Relaxed structures: Bi5SbS3Te6

In a sheet of Bi5SbS3Te6, one Te atom in 12 (site 2 of 6) was replaced by As or Se. All runs used one cell of 30 atoms, in which the atoms and the in-plane lattice relaxed.

A sheet of Bi5SbS3Te6, relaxed in PBEsol:
30
Lattice="-11.1535 0.0001 0 1.5922 -8.2565 0 0 0 20.6247" pbc="T T F"
Te -3.956 -5.04 6.482
Te -4.752 -0.912 6.482
S -7.096 -7.779 6.921
S -7.892 -3.651 6.921
S -0.101 -6.439 7.099
S -0.897 -2.31 7.099
Bi -4.794 -7.343 8.232
Bi -8.755 -5.958 8.201
Bi -5.59 -3.215 8.232
Bi -9.551 -1.829 8.201
Bi -1.644 -4.593 8.44
Bi -2.44 -0.465 8.44
Te -9.485 -8.242 10.282
S -2.392 -6.886 10.275
Te -6.412 -5.51 10.312
Te -10.281 -4.114 10.282
S -3.189 -2.758 10.275
Te -7.208 -1.382 10.312
Sb -3.876 -5.025 12.024
Sb -4.672 -0.896 12.024
Bi -0.103 -6.44 12.232
Bi -0.899 -2.312 12.232
Bi -7.159 -7.797 12.396
Bi -7.955 -3.668 12.396
Te -4.53 -7.296 13.828
Te -5.326 -3.168 13.828
Te -1.713 -4.609 13.997
Te -2.509 -0.481 13.997
Te -8.903 -5.992 14.095
Te -9.699 -1.864 14.095

A sheet of Bi5SbS3Te6, relaxed in r2SCAN:
30
Lattice="-11.2976 0.046 0 1.6468 -8.4321 0 0 0 20.6247" pbc="T T F"
Te -4.041 -5.099 6.451
Te -4.865 -0.883 6.451
S -7.214 -7.926 6.899
S -8.037 -3.71 6.899
S -0.053 -6.616 7.084
S -0.877 -2.4 7.084
Bi -4.908 -7.472 8.141
Bi -5.731 -3.256 8.141
Bi -8.871 -6.07 8.209
Bi -9.694 -1.854 8.209
Bi -1.689 -4.515 8.42
Bi -2.512 -0.298 8.42
S -2.322 -7.185 10.307
Te -6.459 -5.585 10.301
Te -10.416 -4.172 10.275
S -3.145 -2.969 10.307
Te -7.282 -1.369 10.301
Te -11.239 0.044 10.275
Sb -3.914 -4.992 12.069
Sb -4.737 -0.776 12.069
Bi -0.026 -6.582 12.301
Bi -0.85 -2.366 12.301
Bi -7.19 -7.922 12.381
Bi -8.014 -3.706 12.381
Te -4.569 -7.477 13.857
Te -5.393 -3.26 13.857
Te -1.677 -4.701 14.017
Te -2.501 -0.485 14.017
Te -8.917 -6.074 14.102
Te -9.74 -1.858 14.102

As substituting for Te (site 2 of 6) in a sheet of Bi5SbS3Te6, 1 in 12, relaxed in PBEsol:
30
Lattice="-11.1245 0.0028 0 1.5901 -8.2129 0 0 0 20.6247" pbc="T T F"
Te -4.774 -0.923 6.513
Te -4.021 -5.029 6.618
S -7.835 -3.607 6.948
S -7.057 -7.738 6.956
S -0.089 -6.359 7.053
S -0.833 -2.329 7.103
Bi -8.73 -5.909 8.193
Bi -9.399 -1.796 8.282
Bi -4.79 -7.4 8.393
Bi -1.616 -4.557 8.368
Bi -5.624 -3.115 8.396
Bi -2.415 -0.486 8.406
Te -9.477 -8.189 10.288
S -2.409 -6.965 10.253
Te -6.389 -5.485 10.316
Te -10.265 -4.096 10.306
S -3.218 -2.634 10.256
As -7.184 -1.378 10.302
Sb -4.77 -0.896 11.787
Sb -3.872 -5.002 12.081
Bi -7.085 -7.826 12.312
Bi -0.06 -6.41 12.289
Bi -7.908 -3.553 12.305
Bi -0.901 -2.281 12.26
Te -4.514 -7.264 13.794
Te -5.305 -3.143 13.795
Te -2.625 -0.505 13.914
Te -8.803 -5.947 14.017
Te -1.703 -4.582 14.032
Te -9.674 -1.851 14.096

As substituting for Te (site 2 of 6) in a sheet of Bi5SbS3Te6, 1 in 12, relaxed in r2SCAN (doubtful: the cells may differ in a second way, such as a distortion that only some of them made, so their differences needn't come from the stated change):
30
Lattice="-11.147 0.0602 0 1.6356 -8.4773 0 0 0 20.6247" pbc="T T F"
Te -4.841 -0.933 6.44
Te -4.029 -5.174 6.538
S -7.19 -7.994 6.942
S -7.952 -3.715 6.945
S -0.084 -6.473 7.046
S -0.772 -2.488 7.018
Bi -4.864 -7.624 8.248
Bi -1.572 -4.676 8.23
Bi -9.549 -1.859 8.231
Bi -8.743 -6.036 8.273
Bi -5.672 -3.195 8.277
Bi -2.525 -0.439 8.398
S -2.392 -7.396 10.145
S -3.302 -2.495 10.186
Te -6.291 -5.607 10.313
Te -10.288 -4.175 10.329
As -7.141 -1.385 10.336
Te -11.134 0.056 10.314
Sb -4.744 -0.923 11.634
Bi -6.992 -8.01 12.239
Bi -7.837 -3.623 12.229
Bi 0.064 -6.59 12.421
Sb -3.831 -5.127 12.44
Bi -0.793 -2.324 12.423
Te -4.505 -7.465 13.875
Te -5.319 -3.21 13.881
Te -2.567 -0.489 13.924
Te -8.69 -6.075 14.044
Te -9.527 -1.824 14.1
Te -1.556 -4.693 14.212

Se substituting for Te (site 2 of 6) in a sheet of Bi5SbS3Te6, 1 in 12, relaxed in PBEsol:
30
Lattice="-11.1193 -0.0007 0 1.5868 -8.2291 0 0 0 20.6247" pbc="T T F"
Te -4.744 -0.913 6.485
Te -4.024 -5.037 6.573
S -7.063 -7.77 6.947
S -7.864 -3.621 6.942
S -0.101 -6.406 7.079
S -0.819 -2.298 7.117
Bi -8.726 -5.937 8.195
Bi -4.778 -7.371 8.313
Bi -5.596 -3.156 8.31
Bi -9.47 -1.816 8.277
Bi -1.636 -4.576 8.432
Bi -2.422 -0.466 8.419
Te -9.476 -8.207 10.289
S -2.384 -6.875 10.262
Te -6.388 -5.491 10.313
Te -10.261 -4.116 10.288
S -3.185 -2.733 10.265
Se -7.179 -1.377 10.311
Sb -3.863 -5.012 12.049
Sb -4.715 -0.905 11.954
Bi -0.1 -6.418 12.243
Bi -0.905 -2.305 12.236
Bi -7.102 -7.822 12.316
Bi -7.917 -3.597 12.319
Te -4.531 -7.285 13.817
Te -5.324 -3.15 13.817
Te -8.791 -5.96 14.002
Te -1.703 -4.592 14.023
Te -2.576 -0.495 13.953
Te -9.668 -1.854 14.084

Se substituting for Te (site 2 of 6) in a sheet of Bi5SbS3Te6, 1 in 12, relaxed in r2SCAN (doubtful: the cells may differ in a second way, such as a distortion that only some of them made, so their differences needn't come from the stated change):
30
Lattice="-11.2643 0.0243 0 1.626 -8.4453 0 0 0 20.6247" pbc="T T F"
Te -4.861 -0.933 6.444
Te -4.138 -5.167 6.554
S -8.033 -3.696 6.95
S -7.159 -7.979 6.954
S -0.016 -6.722 7.024
S -0.844 -2.258 7.083
Bi -8.86 -6.132 8.191
Bi -5.742 -3.242 8.226
Bi -2.371 -0.48 8.245
Bi -4.867 -7.547 8.25
Bi -9.583 -1.829 8.315
Bi -1.72 -4.663 8.474
S -3.141 -3.076 10.226
Te -9.608 -8.394 10.292
S -2.427 -6.747 10.284
Te -6.461 -5.615 10.291
Te -10.417 -4.211 10.274
Se -7.317 -1.403 10.303
Sb -3.805 -5.134 11.854
Bi -7.151 -7.998 12.287
Bi -0.02 -6.547 12.306
Bi -7.98 -3.654 12.307
Bi -0.853 -2.377 12.312
Sb -4.814 -0.92 12.311
Te -4.612 -7.468 13.873
Te -5.451 -3.197 13.887
Te -8.818 -6.074 14.008
Te -1.699 -4.705 13.993
Te -2.518 -0.484 14.035
Te -9.74 -1.861 14.075
